Crystal record: TaIr3 (Pmmn)

TaIr3 was modelled from TaNi3 (Pmmn) by replacing Ni by Au, then replacing Au by Ir.

Method
Structure relaxed by PBEsol in our DFT code. Relaxed separately: the hybrid HSE06 (our DFT code), the machine-learned potential PET-OMat-S and r2SCAN (VASP).

Computing times, on virtual CPUs of a shared AMD EPYC server
Method | k-points | One run
PBEsol (our DFT code) | 8×6×8 | 55 s on 1 CPU
r2SCAN (VASP) | 8×6×8 | not given
OFR2 (VASP) | 8×6×8 | not given
HSE06 (our DFT code) | 7×5×7 | 56 s on 6 CPUs
PET-OMat-S | n/a | under 1 s on 1 CPU
One run is the wall time to compute the 8-atom cell from scratch, at fixed geometry with those k-points, plus any analysis of its bands, orbitals and charges, which differs between methods.

HSE06 tends to make a metal's bands too wide and its moments too large, so a GGA is often nearer to measurement. The density of states is a broadened average over interpolated bands, and can be 20% or more from the value at the Fermi level itself.

Structure
The crystal is orthorhombic (Pmmn). Its primitive cell in JSON:
{"lattice_angstrom": [[4.4172, 0.0, 0.0], [0.0, 5.5282, 0.0], [0.0, 0.0, 4.8158]], "species": ["Ir", "Ir", "Ir", "Ir", "Ir", "Ir", "Ta", "Ta"], "fractional": [[0.5, 0.0, 0.1748], [0.0, 0.5, 0.8252], [0.5, 0.2527, 0.6679], [0.0, 0.2473, 0.3321], [0.5, 0.7473, 0.6679], [0.0, 0.7527, 0.3321], [0.5, 0.5, 0.1652], [0.0, 0.0, 0.8348]]}

Properties
Property | PBEsol | HSE06 | PET-OMat-S | r2SCAN
Formation energy (eV/atom) | −0.582 | −0.726 | −0.587 | −0.629
Volume per atom (Å³) | 14.70 | 14.71 | 15.17 | 14.95
Bulk modulus (GPa) | 350 | 359 | 322 | 345
Density of states within 0.4 eV of E_F (states/eV per atom) | 0.61 | 0.43 | n/a | 0.58
Shear modulus (GPa) | 198 | 207 | 159 | 191
Debye temperature from elasticity (K) | 411 | 420 | 371 | 405

It has no band gap in PBEsol, and the states at the Fermi level are mainly Ir d. It has none in HSE06 either.

Stability
At 0 K, PBEsol finds no imaginary vibration at the zone centre.